Crystal record: TaNb5O15 (P1)

This crystal was derived from Ta2O5 (Cm) by replacing 83.3% of the Ta by Nb in an ordered pattern.

How was it computed?
Structure relaxed by r2SCAN in our DFT code. Also run on that structure: the hybrid HSE06@PBE (GPAW).

Computing times, on virtual CPUs of a shared Intel Xeon (Granite Rapids) server
Method | k-points | One run
r2SCAN (our DFT code) | 4×4×4 | 1.9 min on 4 CPUs
r2SCAN+D3(BJ)-ATM (our DFT code) | 4×4×4 | 3.9 min on 1 CPU
HSE06@PBE (GPAW) | 2×2×2 | not given
One run is the wall time to compute the 21-atom cell from scratch, at fixed geometry with those k-points, plus any analysis of its bands, orbitals and charges, which differs between methods.

The HSE06@PBE k-mesh misses a band edge, which was reached by a step of 0.16 eV along the r2SCAN bands. In r2SCAN, the valence edge lies off the points of symmetry and was only roughly located, which at times puts the hole mass 10% or more off.

Where are the atoms?
The crystal is triclinic (P1). Its primitive cell in POSCAR format:
TaNb5O15
1.0
-6.3353 -3.5143 0.0074
-6.3275 3.5003 0.0011
3.7879 0.0097 -6.0729
O Nb Ta
15 5 1
Direct
0.9619 0.9619 0.0735
0.8321 0.8301 0.3208
0.631 0.0934 0.651
0.8683 0.4601 0.9671
0.5644 0.1644 0.0332
0.7127 0.7102 0.7041
0.8184 0.4266 0.2876
0.4737 0.4723 0.8663
0.2778 0.2783 0.2855
0.4579 0.8684 0.966
0.1669 0.5636 0.0315
0.4266 0.8161 0.2863
0.0951 0.6314 0.653
0.1943 0.1935 0.6569
0.0615 0.062 0.8758
0.7816 0.2532 0.9814
0.7878 0.7942 0.0336
0.7314 0.736 0.4718
0.3088 0.3067 0.5727
0.2496 0.249 0.9846
0.2481 0.7789 0.9765

What does the calculation predict?
Property | r2SCAN | HSE06@PBE
Band gap (eV) | 3.09 | 4.61
Formation energy (eV/atom) | −2.871 | n/a
Volume per atom (Å³) | 12.84 | n/a
Harmonic-mean hole mass (m_e) | 2.01 | n/a

In r2SCAN the gap is indirect; the valence edge is mainly O p; the conduction edge is mainly Nb d.

What is known of its stability?
At 0 K, the machine-learned potential SevenNet-0+D3(BJ) finds no imaginary vibration at the zone centre.